Relaxed structures: CaZrV2O8

In CaZrV2O8, a fraction x of the V atoms was replaced by Nb. Every composition used one cell of 12 atoms with 2 of these sites, and the atoms and the lattice relaxed.

CaZrV2O8 (I-4m2), relaxed in r2SCAN (VASP):
{"group": "I-4m2", "cell": {"a": 7.022, "c": 6.156}, "sites": [["Ca", "2a", 0, 0, 0], ["O", "8i", 0, 0.1969, 0.6649], ["O", "8i", 0, 0.3219, 0.0607], ["V", "2b", 0, 0, 0.5], ["V", "2c", 0, 0.5, 0.25], ["Zr", "2d", 0, 0.5, 0.75]]}

CaZrV2O8 (I-4m2), relaxed in PBEsol (Quantum ESPRESSO):
{"group": "I-4m2", "cell": {"a": 6.998, "c": 6.111}, "sites": [["Ca", "2a", 0, 0, 0], ["O", "8i", 0, 0.1973, 0.6655], ["O", "8i", 0, 0.3214, 0.0599], ["V", "2b", 0, 0, 0.5], ["V", "2c", 0, 0.5, 0.25], ["Zr", "2d", 0, 0.5, 0.75]]}

CaZrV2O8 (I-4m2), relaxed in BEEF-vdW (VASP):
{"group": "I-4m2", "cell": {"a": 7.105, "c": 6.223}, "sites": [["Ca", "2a", 0, 0, 0], ["O", "8i", 0, 0.1968, 0.6641], ["O", "8i", 0, 0.3224, 0.0611], ["V", "2b", 0, 0, 0.5], ["V", "2c", 0, 0.5, 0.25], ["Zr", "2d", 0, 0.5, 0.75]]}

CaZrNbVO8 (I-4m2), relaxed in PBEsol (Quantum ESPRESSO):
{"group": "I-4m2", "cell": {"a": 7.075, "c": 6.286}, "sites": [["Ca", "2a", 0, 0, 0], ["Nb", "2b", 0, 0, 0.5], ["O", "8i", 0, 0.2069, 0.6769], ["O", "8i", 0, 0.3209, 0.0673], ["V", "2c", 0, 0.5, 0.25], ["Zr", "2d", 0, 0.5, 0.75]]}

CaZrNbVO8 (I-4m2), relaxed in BEEF-vdW (VASP):
{"group": "I-4m2", "cell": {"a": 7.162, "c": 6.409}, "sites": [["Ca", "2a", 0, 0, 0], ["Nb", "2b", 0, 0, 0.5], ["O", "8i", 0, 0.2067, 0.6738], ["O", "8i", 0, 0.3213, 0.069], ["V", "2c", 0, 0.5, 0.25], ["Zr", "2d", 0, 0.5, 0.75]]}

CaZrNb2O8 (I-4m2), relaxed in PBEsol (Quantum ESPRESSO):
{"group": "I-4m2", "cell": {"a": 7.129, "c": 6.465}, "sites": [["Ca", "2a", 0, 0, 0], ["Nb", "2b", 0, 0, 0.5], ["Nb", "2c", 0, 0.5, 0.25], ["O", "8i", 0, 0.2069, 0.6707], ["O", "8i", 0, 0.316, 0.0501], ["Zr", "2d", 0, 0.5, 0.75]]}
